Relaxed structures: Ba2SiSe4

The amount of Rb in Ba2SiSe4 was varied, by putting it in place of one Ba atom (11-fold site) in cells of 56, 28 and 14 atoms. In each cell the atoms and the lattice relaxed.

Ba2SiSe4 (P21/m), relaxed in r2SCAN:
{"group": "P2_1/m", "cell": {"a": 6.973, "b": 7.089, "c": 9.233, "beta": 108.85}, "sites": [["Ba", "2e", 0.2111, 0.25, 0.0427], ["Ba", "2e", 0.2887, 0.25, 0.5772], ["Se", "2e", 0.3575, 0.75, 0.0463], ["Se", "2e", 0.4114, 0.75, 0.6413], ["Se", "4f", 0.0052, 0.503, 0.2739], ["Si", "2e", 0.2033, 0.75, 0.7874]]}

Ba2SiSe4 (P21/m), relaxed in r2SCAN+D3(BJ):
{"group": "P2_1/m", "cell": {"a": 6.889, "b": 7.032, "c": 9.185, "beta": 109.15}, "sites": [["Ba", "2e", 0.2092, 0.25, 0.0418], ["Ba", "2e", 0.2945, 0.25, 0.5806], ["Se", "2e", 0.356, 0.75, 0.0466], ["Se", "2e", 0.4113, 0.75, 0.6406], ["Se", "4f", 0.0101, 0.5048, 0.2764], ["Si", "2e", 0.2001, 0.75, 0.7856]]}

Rb substituting for Ba (11-fold site) in Ba2SiSe4 (P21/m), 6.25% Rb, relaxed in r2SCAN:
56
Lattice="-3.9834 6.9944 -8.7999 3.9834 6.9944 8.7999 10.0202 0 -8.7975" pbc="T T T"
Se 5.182 6.953 -15.134
Ba 6.339 8.743 -12.552
Se 7.002 5.227 -11.924
Se 3.822 7.026 -11.224
Si 5.101 5.245 -10.671
Se 7.583 1.749 -9.167
Ba 1.682 5.265 -9.177
Se 0.786 8.743 -9.193
Se 7.667 8.743 -9.191
Ba 8.695 5.18 -9.15
Ba 8.695 12.306 -9.15
Se 5.386 5.25 -8.408
Ba 4.363 8.743 -8.436
Si 7.907 1.749 -6.906
Si 0.97 8.743 -6.926
Si 7.946 8.743 -6.932
Se 2.219 3.53 -6.385
Se 2.269 6.958 -6.372
Se 9.236 6.963 -6.376
Se 2.269 10.528 -6.372
Se 9.236 10.523 -6.376
Se 9.165 3.539 -6.334
Se 6.054 8.743 -5.662
Se 6 1.749 -5.642
Se -0.877 8.743 -5.607
Ba 6.69 5.248 -5.071
Ba -0.299 5.288 -5.119
Ba 6.69 12.238 -5.071
Ba 3.277 1.749 -3.69
Ba 3.294 8.743 -3.734
Ba 10.316 8.743 -3.7
Se 3.968 5.252 -3.139
Se 10.986 5.264 -3.124
Se 3.968 12.234 -3.139
Se 0.76 3.508 -2.462
Se 7.806 3.466 -2.424
Se 0.762 7.029 -2.435
Se 7.79 7.025 -2.414
Se 0.762 10.457 -2.435
Se 7.79 10.462 -2.414
Si 9.084 5.247 -1.871
Si 2.077 5.258 -1.87
Si 2.077 12.228 -1.87
Ba 5.665 5.227 -0.377
Se 4.655 8.743 -0.406
Rb 1.364 1.749 0.389
Se 9.369 5.242 0.392
Se 2.385 5.34 0.376
Ba 1.346 8.743 0.365
Ba 8.323 8.743 0.383
Se 2.385 12.146 0.376
Si 4.918 8.743 1.86
Se 6.203 6.961 2.415
Se 3.028 8.743 3.129
Ba 3.685 5.203 3.681
Se 4.743 6.983 6.337

Rb substituting for Ba (11-fold site) in Ba2SiSe4 (P21/m), 6.25% Rb, relaxed in PBEsol:
56
Lattice="-3.8704 6.86 -8.6643 3.8704 6.86 8.6643 9.8467 0 -8.7122" pbc="T T T"
Se 5.174 6.784 -14.928
Ba 6.255 8.575 -12.385
Se 6.91 5.134 -11.819
Se 3.73 6.924 -11.109
Si 5.016 5.145 -10.558
Se 7.467 1.715 -9.103
Ba 8.552 5.087 -9.06
Ba 1.687 5.16 -9.056
Se 0.83 8.575 -9.094
Se 7.558 8.575 -9.121
Ba 8.552 12.063 -9.06
Se 5.286 5.149 -8.29
Ba 4.301 8.575 -8.337
Si 7.822 8.575 -6.856
Si 7.786 1.715 -6.839
Si 0.994 8.575 -6.822
Se 2.248 3.496 -6.28
Se 9.045 3.506 -6.264
Se 2.295 6.79 -6.27
Se 9.113 6.795 -6.302
Se 2.295 10.36 -6.27
Se 9.113 10.355 -6.302
Se 5.889 1.715 -5.563
Se 5.937 8.575 -5.579
Se -0.84 8.575 -5.487
Ba -0.272 5.182 -5.055
Ba 6.558 5.147 -5.048
Ba 6.558 12.003 -5.048
Ba 3.24 8.575 -3.671
Ba 10.123 8.575 -3.674
Ba 3.23 1.715 -3.632
Se 10.781 5.156 -3.154
Se 3.906 5.149 -3.135
Se 3.906 12.001 -3.135
Se 0.707 3.401 -2.446
Se 7.601 3.366 -2.444
Se 0.708 6.925 -2.42
Se 7.591 6.923 -2.436
Se 0.708 10.225 -2.42
Se 7.591 10.227 -2.436
Si 8.887 5.145 -1.894
Si 2.023 5.154 -1.855
Si 2.023 11.996 -1.855
Ba 5.557 5.13 -0.391
Se 4.584 8.575 -0.441
Ba 8.145 8.575 0.344
Rb 1.348 1.715 0.385
Se 9.157 5.141 0.374
Se 2.325 5.247 0.395
Ba 1.313 8.575 0.356
Se 2.325 11.903 0.395
Si 4.829 8.575 1.829
Se 6.119 6.794 2.385
Se 2.948 8.575 3.109
Ba 3.598 5.108 3.609
Se 4.578 6.889 6.218

Rb substituting for Ba (11-fold site) in Ba2SiSe4 (P21/m), 6.25% Rb, relaxed in r2SCAN+D3(BJ):
56
Lattice="-3.8956 6.9394 -8.7198 3.8956 6.9394 8.7198 9.9295 0 -8.7765" pbc="T T T"
Se 5.217 6.886 -15.022
Ba 6.346 8.674 -12.447
Se 6.966 5.191 -11.87
Se 3.792 6.983 -11.179
Si 5.065 5.204 -10.629
Se 7.618 8.674 -9.16
Se 7.542 1.735 -9.138
Ba 8.638 5.138 -9.111
Ba 1.71 5.221 -9.109
Se 0.808 8.674 -9.138
Ba 8.638 12.211 -9.111
Se 5.344 5.207 -8.364
Ba 4.333 8.674 -8.399
Si 7.862 1.735 -6.876
Si 0.992 8.674 -6.87
Si 7.89 8.674 -6.9
Se 2.246 3.515 -6.324
Se 9.113 3.523 -6.302
Se 2.286 6.893 -6.316
Se 9.173 6.896 -6.346
Se 2.286 10.456 -6.316
Se 9.173 10.452 -6.346
Se 5.955 1.735 -5.622
Se -0.858 8.674 -5.568
Se 6 8.674 -5.639
Ba -0.309 5.243 -5.115
Ba 6.597 5.203 -5.096
Ba 6.597 12.145 -5.096
Ba 3.299 8.674 -3.689
Ba 10.234 8.674 -3.685
Ba 3.286 1.735 -3.642
Se 10.862 5.218 -3.151
Se 3.932 5.209 -3.14
Se 3.932 12.139 -3.14
Se 7.688 3.426 -2.46
Se 0.732 3.463 -2.472
Se 7.676 6.981 -2.453
Se 7.676 10.367 -2.453
Se 0.735 6.983 -2.445
Se 0.735 10.365 -2.445
Si 2.042 5.212 -1.881
Si 8.961 5.205 -1.91
Si 2.042 12.136 -1.881
Ba 5.606 5.188 -0.39
Se 4.605 8.674 -0.426
Ba 1.313 8.674 0.346
Ba 8.208 8.674 0.336
Rb 1.329 1.735 0.366
Se 9.24 5.202 0.355
Se 2.34 5.292 0.367
Se 2.34 12.057 0.367
Si 4.864 8.674 1.842
Se 6.142 6.894 2.395
Se 2.974 8.674 3.099
Ba 3.587 5.166 3.605
Se 4.628 6.946 6.248

Rb substituting for Ba (11-fold site) in Ba2SiSe4 (P21/m), 6.25% Rb, relaxed in HSE06:
56
Lattice="-4.0447 6.9717 -8.8428 4.0447 6.9717 8.8428 10.0303 0 -8.7753" pbc="T T T"
Se 5.109 6.929 -15.176
Ba 6.265 8.715 -12.609
Se 6.983 5.21 -11.925
Se 3.804 7.004 -11.227
Si 5.086 5.228 -10.671
Se 7.566 1.743 -9.155
Ba 1.637 5.252 -9.201
Se 0.772 8.715 -9.198
Se 7.662 8.715 -9.176
Ba 8.666 5.169 -9.143
Ba 8.666 12.26 -9.143
Se 5.369 5.234 -8.418
Ba 4.362 8.715 -8.438
Si 7.89 1.743 -6.905
Si 0.95 8.715 -6.941
Si 7.943 8.715 -6.929
Se 2.184 3.519 -6.411
Se 2.249 6.932 -6.387
Se 9.237 6.941 -6.371
Se 2.249 10.497 -6.387
Se 9.237 10.488 -6.371
Se 9.154 3.529 -6.333
Se 6.055 8.715 -5.658
Se 5.992 1.743 -5.636
Se -0.888 8.715 -5.613
Ba -0.284 5.276 -5.098
Ba 6.734 5.234 -5.016
Ba 6.734 12.195 -5.016
Ba 3.264 8.715 -3.766
Ba 3.234 1.743 -3.734
Ba 10.309 8.715 -3.703
Se 3.977 5.232 -3.122
Se 11.028 5.247 -3.082
Se 3.977 12.197 -3.122
Se 0.764 3.507 -2.443
Se 7.848 3.454 -2.384
Se 0.77 7.008 -2.418
Se 7.832 7.001 -2.369
Se 0.77 10.422 -2.418
Se 7.832 10.428 -2.369
Si 2.097 5.246 -1.846
Si 9.13 5.229 -1.828
Si 2.097 12.183 -1.846
Ba 5.682 5.205 -0.358
Se 4.678 8.715 -0.38
Rb 1.403 1.743 0.417
Se 9.413 5.223 0.425
Se 2.407 5.333 0.387
Ba 1.375 8.715 0.386
Ba 8.379 8.715 0.426
Se 2.407 12.096 0.387
Si 4.939 8.715 1.875
Se 6.228 6.939 2.432
Se 3.057 8.715 3.151
Ba 3.761 5.181 3.744
Se 4.808 6.951 6.4

Rb substituting for Ba (11-fold site) in Ba2SiSe4 (P21/m), 12.5% Rb, relaxed in r2SCAN:
28
Lattice="3.9976 0 8.8757 -7.0364 6.8834 0.0034 -7.0364 -6.8834 0.0034" pbc="T T T"
Rb -5.659 -5.163 0.397
Se -11.677 -1.816 0.361
Se -4.641 -1.625 0.358
Ba -5.712 1.721 0.359
Si -9.114 1.721 1.905
Si -2.137 1.721 1.882
Se -7.892 -3.389 2.49
Se -0.856 -0.052 2.487
Se -7.797 -0.049 2.481
Se -7.797 3.491 2.481
Se -4.047 1.721 3.137
Se -3.935 -5.163 3.209
Ba -10.414 -1.693 3.723
Ba -3.377 -1.749 3.719
Ba 0.301 1.721 5.093
Ba -6.748 1.721 5.177
Se -6.064 -1.735 5.747
Se -6.064 5.176 5.747
Se -2.259 -3.449 6.393
Se -9.295 0.007 6.397
Se -2.27 0.044 6.389
Se -2.27 3.398 6.389
Si -7.974 -1.738 6.991
Si -0.937 -1.703 6.988
Ba -4.36 -1.77 8.519
Se -5.278 1.721 8.516
Se 1.581 1.721 8.499
Ba -4.36 5.212 8.519

Rb substituting for Ba (11-fold site) in Ba2SiSe4 (P21/m), 12.5% Rb, relaxed in PBEsol:
28
Lattice="3.8841 0 8.7269 -6.8981 6.7456 0.031 -6.8981 -6.7456 0.031" pbc="T T T"
Rb -5.542 -5.059 0.414
Se -11.46 -1.785 0.433
Se -4.562 -1.588 0.402
Ba -5.607 1.686 0.376
Si -8.93 1.686 1.922
Si -2.085 1.686 1.867
Se -7.697 -3.288 2.507
Se -7.61 -0.084 2.495
Se -0.799 -0.085 2.476
Se -7.61 3.456 2.495
Se -3.987 1.686 3.132
Se -3.878 -5.059 3.213
Ba -10.232 -1.665 3.686
Ba -3.334 -1.708 3.655
Ba -6.63 1.686 5.143
Ba 0.28 1.686 5.052
Se -5.959 -1.7 5.657
Se -5.959 5.073 5.657
Se -2.288 -3.417 6.281
Se -9.186 0.044 6.312
Se -2.301 0.074 6.282
Se -2.301 3.299 6.282
Si -7.863 -1.701 6.909
Si -0.965 -1.672 6.878
Se 1.526 1.686 8.33
Ba -4.301 -1.735 8.406
Se -5.188 1.686 8.378
Ba -4.301 5.108 8.406

Rb substituting for Ba (11-fold site) in Ba2SiSe4 (P21/m), 12.5% Rb, relaxed in r2SCAN+D3(BJ):
28
Lattice="3.8971 0 8.7848 -6.9362 6.833 0.0379 -6.9362 -6.833 0.0379" pbc="T T T"
Rb -5.601 -5.125 0.403
Se -11.524 -1.793 0.422
Se -4.588 -1.624 0.385
Ba -5.643 1.708 0.376
Si -8.988 1.708 1.945
Si -2.089 1.708 1.895
Se -7.752 -3.354 2.537
Se -7.674 -0.057 2.522
Se -0.816 -0.063 2.5
Se -7.674 3.474 2.522
Se -4 1.708 3.137
Se -3.912 -5.125 3.196
Ba -10.319 -1.686 3.704
Ba -3.383 -1.73 3.666
Ba 0.312 1.708 5.1
Ba -6.64 1.708 5.209
Se -6.002 -1.717 5.728
Se -6.002 5.134 5.728
Se -2.289 -3.439 6.325
Se -2.297 0.053 6.327
Se -2.297 3.364 6.327
Se -9.225 0.022 6.362
Si -0.976 -1.696 6.921
Si -7.912 -1.72 6.959
Se 1.53 1.708 8.419
Ba -4.322 -1.759 8.484
Se -5.251 1.708 8.465
Ba -4.322 5.176 8.484

Rb substituting for Ba (11-fold site) in Ba2SiSe4 (P21/m), 12.5% Rb, relaxed in HSE06:
28
Lattice="4.0741 0 8.947 -7.0824 6.8458 -0.0365 -7.0824 -6.8458 -0.0365" pbc="T T T"
Se -11.756 -1.812 0.28
Se -4.674 -1.611 0.317
Ba -5.73 1.711 0.334
Rb -5.658 -5.134 0.381
Si -9.157 1.711 1.863
Si -2.162 1.711 1.87
Se -7.956 -3.368 2.437
Se -7.842 -0.056 2.439
Se -7.842 3.479 2.439
Se -0.873 -0.055 2.474
Se -4.067 1.711 3.124
Se -3.927 -5.134 3.211
Ba -10.424 -1.681 3.732
Ba -3.342 -1.742 3.768
Ba -6.805 1.711 5.112
Ba 0.286 1.711 5.065
Se -6.07 -1.735 5.749
Se -6.07 5.158 5.749
Se -2.222 -3.428 6.432
Se -9.304 0.005 6.395
Se -2.236 0.048 6.426
Se -2.236 3.375 6.426
Si -7.976 -1.734 6.992
Si -0.894 -1.689 7.029
Ba -4.368 -1.762 8.534
Ba -4.368 5.185 8.534
Se -5.233 1.711 8.555
Se 1.636 1.711 8.569

Rb substituting for Ba (11-fold site) in Ba2SiSe4 (P21/m), 25% Rb, relaxed in r2SCAN:
14
Lattice="7.1271 0 -0.0074 0 6.6448 0 -3.0838 0 9.0225" pbc="T T T"
Se 2.47 4.984 0.314
Rb 1.354 1.661 0.373
Si 4.94 1.661 1.903
Se -0.835 3.396 2.565
Se -0.835 6.572 2.565
Se 3.065 1.661 3.196
Ba 3.649 4.984 3.746
Ba 0.315 1.661 5.237
Se 1.004 4.984 5.88
Se 4.823 0.03 6.437
Se 4.823 3.292 6.437
Si -0.92 4.984 7.118
Se 1.707 1.661 8.675
Ba 2.744 4.984 8.659

Rb substituting for Ba (11-fold site) in Ba2SiSe4 (P21/m), 25% Rb, relaxed in PBEsol:
14
Lattice="6.9887 0 -0.0366 0 6.5243 0 -3.0611 0 8.885" pbc="T T T"
Se 2.426 4.893 0.337
Rb 1.322 1.631 0.36
Si 4.84 1.631 1.855
Se -0.793 3.364 2.549
Se -0.793 6.423 2.549
Se 2.974 1.631 3.161
Ba 3.553 4.893 3.641
Ba 0.294 1.631 5.179
Se 0.978 4.893 5.754
Se 4.657 0.058 6.286
Se 4.657 3.204 6.286
Si -0.94 4.893 6.997
Se 1.646 1.631 8.482
Ba 2.672 4.893 8.505

Rb substituting for Ba (11-fold site) in Ba2SiSe4 (P21/m), 25% Rb, relaxed in r2SCAN+D3(BJ):
14
Lattice="7.0025 0 -0.0515 0 6.6097 0 -3.0858 0 8.9567" pbc="T T T"
Rb 1.306 1.652 0.34
Se 2.412 4.957 0.307
Si 4.856 1.652 1.868
Se -0.801 3.384 2.577
Se -0.801 6.53 2.577
Se 2.976 1.652 3.14
Ba 3.517 4.957 3.635
Ba 0.326 1.652 5.246
Se 0.962 4.957 5.822
Se 4.666 0.041 6.317
Se 4.666 3.264 6.317
Si -0.964 4.957 7.04
Se 1.623 1.652 8.572
Ba 2.674 4.957 8.578

Rb substituting for Ba (11-fold site) in Ba2SiSe4 (P21/m), 25% Rb, relaxed in HSE06:
14
Lattice="7.2123 0 0.0809 0 6.5735 0 -3.0088 0 9.1426" pbc="T T T"
Se 2.487 4.93 0.294
Rb 1.422 1.643 0.419
Si 5.018 1.643 1.999
Se -0.841 3.374 2.568
Se -0.841 6.486 2.568
Se 3.149 1.643 3.297
Ba 3.818 4.93 3.981
Ba 0.302 1.643 5.2
Se 1.088 4.93 5.995
Se 4.984 0.039 6.638
Se 4.984 3.248 6.638
Si -0.831 4.93 7.234
Ba 2.824 4.93 8.829
Se 1.861 1.643 8.904
